Relaxed structures: La5InSe4

In La5InSe4, every In atom was replaced by Y, Tl or Bi. Each began in the structure of La5InSe4, and the atoms and the lattice relaxed within its symmetry.

La5InSe4 (I4/m), relaxed in SG4 (VASP):
{"group": "I4/m", "cell": {"a": 9.66, "c": 6.089}, "sites": [["In", "2b", 0, 0, 0.5], ["La", "2a", 0, 0, 0], ["La", "8h", 0.1027, 0.6903, 0.5], ["Se", "8h", 0.1036, 0.7005, 0]]}

La5YSe4 (I4/m), unstable to distortion according to a learned potential, relaxed in PBEsol (VASP):
{"group": "I4/m", "cell": {"a": 9.7, "c": 6.081}, "sites": [["La", "2a", 0, 0, 0], ["La", "8h", 0.1073, 0.6855, 0.5], ["Se", "8h", 0.1028, 0.6972, 0], ["Y", "2b", 0, 0, 0.5]]}

La5YSe4 (I4/m), unstable to distortion according to a learned potential, relaxed in SG4 (VASP):
{"group": "I4/m", "cell": {"a": 9.686, "c": 6.071}, "sites": [["La", "2a", 0, 0, 0], ["La", "8h", 0.1079, 0.6837, 0.5], ["Se", "8h", 0.1039, 0.6974, 0], ["Y", "2b", 0, 0, 0.5]]}

La5TlSe4 (I4/m), relaxed in PBEsol (VASP):
{"group": "I4/m", "cell": {"a": 9.679, "c": 6.102}, "sites": [["La", "2a", 0, 0, 0], ["La", "8h", 0.1026, 0.6908, 0.5], ["Se", "8h", 0.1034, 0.7006, 0], ["Tl", "2b", 0, 0, 0.5]]}

La5TlSe4 (I4/m), relaxed in SG4 (VASP):
{"group": "I4/m", "cell": {"a": 9.66, "c": 6.091}, "sites": [["La", "2a", 0, 0, 0], ["La", "8h", 0.1027, 0.6901, 0.5], ["Se", "8h", 0.1037, 0.7007, 0], ["Tl", "2b", 0, 0, 0.5]]}

La5BiSe4 (I4/m), relaxed in PBEsol (VASP):
{"group": "I4/m", "cell": {"a": 9.685, "c": 6.153}, "sites": [["Bi", "2b", 0, 0, 0.5], ["La", "2a", 0, 0, 0], ["La", "8h", 0.1027, 0.6876, 0.5], ["Se", "8h", 0.1057, 0.7021, 0]]}

La5BiSe4 (I4/m), relaxed in SG4 (VASP):
{"group": "I4/m", "cell": {"a": 9.665, "c": 6.141}, "sites": [["Bi", "2b", 0, 0, 0.5], ["La", "2a", 0, 0, 0], ["La", "8h", 0.1027, 0.6873, 0.5], ["Se", "8h", 0.1059, 0.7023, 0]]}
